Relaxed structures: AgGa6

In AgGa6, one Ga atom in 24 (12-fold site) was replaced by Al or Sn. All runs used one cell of 28 atoms, in which the atoms and the lattice relaxed.

AgGa6 (P4/mmm), relaxed in r2SCAN (our DFT code):
{"group": "P4/mmm", "cell": {"a": 3.978, "c": 8.071}, "sites": [["Ag", "1a", 0, 0, 0], ["Ga", "1b", 0, 0, 0.5], ["Ga", "1c", 0.5, 0.5, 0], ["Ga", "4i", 0, 0.5, 0.2651]]}

AgGa6 (P4/mmm), relaxed in PBEsol (VASP):
{"group": "P4/mmm", "cell": {"a": 3.962, "c": 8.038}, "sites": [["Ag", "1a", 0, 0, 0], ["Ga", "1b", 0, 0, 0.5], ["Ga", "1c", 0.5, 0.5, 0], ["Ga", "4i", 0, 0.5, 0.2647]]}

AgGa6 (P4/mmm), relaxed in LDA (our DFT code):
{"group": "P4/mmm", "cell": {"a": 3.912, "c": 7.957}, "sites": [["Ag", "1a", 0, 0, 0], ["Ga", "1b", 0, 0, 0.5], ["Ga", "1c", 0.5, 0.5, 0], ["Ga", "4i", 0, 0.5, 0.2647]]}

AgGa6 (P4/mmm), relaxed in r2SCAN+SOC (our DFT code):
{"group": "P4/mmm", "cell": {"a": 3.972, "c": 8.085}, "sites": [["Ag", "1a", 0, 0, 0], ["Ga", "1b", 0, 0, 0.5], ["Ga", "1c", 0.5, 0.5, 0], ["Ga", "4i", 0, 0.5, 0.2652]]}

AgGa6 (P4/mmm), relaxed in HSE06 (our DFT code):
{"group": "P4/mmm", "cell": {"a": 4.021, "c": 8.138}, "sites": [["Ag", "1a", 0, 0, 0], ["Ga", "1b", 0, 0, 0.5], ["Ga", "1c", 0.5, 0.5, 0], ["Ga", "4i", 0, 0.5, 0.2648]]}

AgGa6 (P4/mmm), relaxed in HSEsol (our DFT code):
{"group": "P4/mmm", "cell": {"a": 3.957, "c": 8.041}, "sites": [["Ag", "1a", 0, 0, 0], ["Ga", "1b", 0, 0, 0.5], ["Ga", "1c", 0.5, 0.5, 0], ["Ga", "4i", 0, 0.5, 0.2645]]}

Al substituting for Ga (12-fold site) in AgGa6 (P4/mmm), 1 in 24, relaxed in r2SCAN (our DFT code):
{"group": "I4/mmm", "cell": {"a": 7.954, "c": 16.108}, "sites": [["Ag", "8h", 0.2462, 0.2462, 0.5], ["Al", "2b", 0, 0, 0.5], ["Ga", "2a", 0, 0, 0], ["Ga", "4c", 0, 0.5, 0], ["Ga", "8f", 0.25, 0.25, 0.25], ["Ga", "16n", 0, 0.2484, 0.3677], ["Ga", "16n", 0, 0.2511, 0.1316]]}

Al substituting for Ga (12-fold site) in AgGa6 (P4/mmm), 1 in 24, relaxed in PBEsol (VASP):
{"group": "I4/mmm", "cell": {"a": 7.918, "c": 16.068}, "sites": [["Ag", "8h", 0.2465, 0.2465, 0.5], ["Al", "2b", 0, 0, 0.5], ["Ga", "2a", 0, 0, 0], ["Ga", "4c", 0, 0.5, 0], ["Ga", "8f", 0.25, 0.25, 0.25], ["Ga", "16n", 0, 0.2489, 0.3679], ["Ga", "16n", 0, 0.2507, 0.1314]]}

Al substituting for Ga (12-fold site) in AgGa6 (P4/mmm), 1 in 24, relaxed in LDA (our DFT code):
{"group": "I4/mmm", "cell": {"a": 7.822, "c": 15.897}, "sites": [["Ag", "8h", 0.2464, 0.2464, 0.5], ["Al", "2b", 0, 0, 0.5], ["Ga", "2a", 0, 0, 0], ["Ga", "4c", 0, 0.5, 0], ["Ga", "8f", 0.25, 0.25, 0.25], ["Ga", "16n", 0, 0.2489, 0.3677], ["Ga", "16n", 0, 0.2509, 0.1314]]}

Al substituting for Ga (12-fold site) in AgGa6 (P4/mmm), 1 in 24, relaxed in r2SCAN+SOC (our DFT code):
{"group": "I4/mmm", "cell": {"a": 7.942, "c": 16.127}, "sites": [["Ag", "8h", 0.2463, 0.2463, 0], ["Al", "2a", 0, 0, 0], ["Ga", "2b", 0, 0, 0.5], ["Ga", "4c", 0, 0.5, 0], ["Ga", "8f", 0.25, 0.25, 0.25], ["Ga", "16n", 0, 0.2483, 0.1323], ["Ga", "16n", 0, 0.2511, 0.3683]]}

Al substituting for Ga (12-fold site) in AgGa6 (P4/mmm), 1 in 24, relaxed in HSE06 (our DFT code):
{"group": "I4/mmm", "cell": {"a": 8.03, "c": 16.275}, "sites": [["Ag", "8h", 0.2465, 0.2465, 0.5], ["Al", "2b", 0, 0, 0.5], ["Ga", "2a", 0, 0, 0], ["Ga", "4c", 0, 0.5, 0], ["Ga", "8f", 0.25, 0.25, 0.25], ["Ga", "16n", 0, 0.2481, 0.368], ["Ga", "16n", 0, 0.2514, 0.1313]]}

Al substituting for Ga (12-fold site) in AgGa6 (P4/mmm), 1 in 24, relaxed in HSEsol (our DFT code):
{"group": "I4/mmm", "cell": {"a": 7.915, "c": 16.052}, "sites": [["Ag", "8h", 0.2467, 0.2467, 0], ["Al", "2a", 0, 0, 0], ["Ga", "2b", 0, 0, 0.5], ["Ga", "4c", 0, 0.5, 0], ["Ga", "8f", 0.25, 0.25, 0.25], ["Ga", "16n", 0, 0.2489, 0.132], ["Ga", "16n", 0, 0.2509, 0.3688]]}

Sn substituting for Ga (12-fold site) in AgGa6 (P4/mmm), 1 in 24, relaxed in r2SCAN (our DFT code) (doubtful):
{"group": "I4/mmm", "cell": {"a": 8.075, "c": 16.054}, "sites": [["Ag", "8h", 0.2418, 0.2418, 0], ["Ga", "2a", 0, 0, 0], ["Ga", "4c", 0, 0.5, 0], ["Ga", "8f", 0.25, 0.25, 0.25], ["Ga", "16n", 0, 0.2465, 0.1336], ["Ga", "16n", 0, 0.2601, 0.3638], ["Sn", "2b", 0, 0, 0.5]]}

Sn substituting for Ga (12-fold site) in AgGa6 (P4/mmm), 1 in 24, relaxed in PBEsol (VASP):
{"group": "I4/mmm", "cell": {"a": 8.029, "c": 16.026}, "sites": [["Ag", "8h", 0.2426, 0.2426, 0], ["Ga", "2a", 0, 0, 0], ["Ga", "4c", 0, 0.5, 0], ["Ga", "8f", 0.25, 0.25, 0.25], ["Ga", "16n", 0, 0.2471, 0.1326], ["Ga", "16n", 0, 0.2588, 0.3643], ["Sn", "2b", 0, 0, 0.5]]}

Sn substituting for Ga (12-fold site) in AgGa6 (P4/mmm), 1 in 24, relaxed in LDA (our DFT code):
{"group": "I4/mmm", "cell": {"a": 7.917, "c": 15.927}, "sites": [["Ag", "8h", 0.242, 0.242, 0.5], ["Ga", "2b", 0, 0, 0.5], ["Ga", "4c", 0, 0.5, 0], ["Ga", "8f", 0.25, 0.25, 0.25], ["Ga", "16n", 0, 0.2468, 0.3672], ["Ga", "16n", 0, 0.2592, 0.1355], ["Sn", "2a", 0, 0, 0]]}

Sn substituting for Ga (12-fold site) in AgGa6 (P4/mmm), 1 in 24, relaxed in r2SCAN+SOC (our DFT code):
{"group": "I4/mmm", "cell": {"a": 8.03, "c": 16.218}, "sites": [["Ag", "8h", 0.2411, 0.2411, 0], ["Ga", "2a", 0, 0, 0], ["Ga", "4c", 0, 0.5, 0], ["Ga", "8f", 0.25, 0.25, 0.25], ["Ga", "16n", 0, 0.2465, 0.1336], ["Ga", "16n", 0, 0.2596, 0.364], ["Sn", "2b", 0, 0, 0.5]]}

Sn substituting for Ga (12-fold site) in AgGa6 (P4/mmm), 1 in 24, relaxed in HSE06 (our DFT code):
{"group": "I4/mmm", "cell": {"a": 8.205, "c": 16.011}, "sites": [["Ag", "8h", 0.2431, 0.2431, 0.5], ["Ga", "2b", 0, 0, 0.5], ["Ga", "4c", 0, 0.5, 0], ["Ga", "8f", 0.25, 0.25, 0.25], ["Ga", "16n", 0, 0.2466, 0.3666], ["Ga", "16n", 0, 0.2597, 0.1366], ["Sn", "2a", 0, 0, 0]]}

Sn substituting for Ga (12-fold site) in AgGa6 (P4/mmm), 1 in 24, relaxed in HSEsol (our DFT code):
{"group": "I4/mmm", "cell": {"a": 8.023, "c": 16.035}, "sites": [["Ag", "8h", 0.2428, 0.2428, 0], ["Ga", "2a", 0, 0, 0], ["Ga", "4c", 0, 0.5, 0], ["Ga", "8f", 0.25, 0.25, 0.25], ["Ga", "16n", 0, 0.2467, 0.1328], ["Ga", "16n", 0, 0.2588, 0.3641], ["Sn", "2b", 0, 0, 0.5]]}
